Orthorhombic Au2PbCO from first principles

This crystal was built from Au2GeCO (Amm2; itself made from Au2PbP2 by substitution) by replacing Ge by Pb.

Method
PBEsol: plane-wave DFT (VASP), gave the structure
MACE-MPA-0: machine-learned potential, relaxed for itself

Computing times, on virtual CPUs of a shared server
Method | k-points | One run
PBEsol (VASP) | 3×12×12 | 2.5 min on 8 CPUs
LAK (VASP) | 3×12×12 | 6.2 min on 12 CPUs
MACE-MPA-0 | n/a | under 1 s on 1 CPU
One run is the wall time to compute the 10-atom cell from scratch, at fixed geometry with those k-points, plus any analysis of its bands, orbitals and charges, which differs between methods.

An atom moved by 1.8 Å as the cell relaxed, so its bonds may not be those that it was built with. A machine-learned potential finds that this structure, once disturbed, distorts and gains at least 444 meV per atom. The density of states is a broadened average over interpolated bands, and can be 20% or more from the value at the Fermi level itself. The formation energy's elemental references include diamond-cubic C.

Structure
The crystal is orthorhombic (Amm2). Its primitive cell in fractional coordinates:
a, b, c = 10.662, 6.02, 6.02 Å; α, β, γ = 25.86°, 90°, 90°
C 0.1926 0.8317 0.8317
C 0.8074 0.8317 0.8317
O 0.7496 0.2813 0.2813
O 0.2504 0.2813 0.2813
Pb 0.5 0.3065 0.3065
Pb 0 0.5754 0.5754
Au 0.2555 0.0038 0.0038
Au 0.5 0.061 0.061
Au 0.7445 0.0038 0.0038
Au 0 0.8236 0.8236

Properties
Formation energy (eV/atom): PBEsol gives 0.441, MACE-MPA-0 gives 0.354
Volume per atom (Å³): PBEsol gives 16.85, MACE-MPA-0 gives 18.79
Density of states at E_F (states/eV per atom): PBEsol gives 0.33

It has no band gap in PBEsol. With 4×16×16 k-points in place of 3×12×12, PBEsol gives a density of states at E_F of 0.37 states/eV per atom.

Stability
At 0 K, MACE-MPA-0 finds it unstable, with imaginary vibration at the zone centre (down to 854i cm⁻¹). In PBEsol it is unstable against its elements.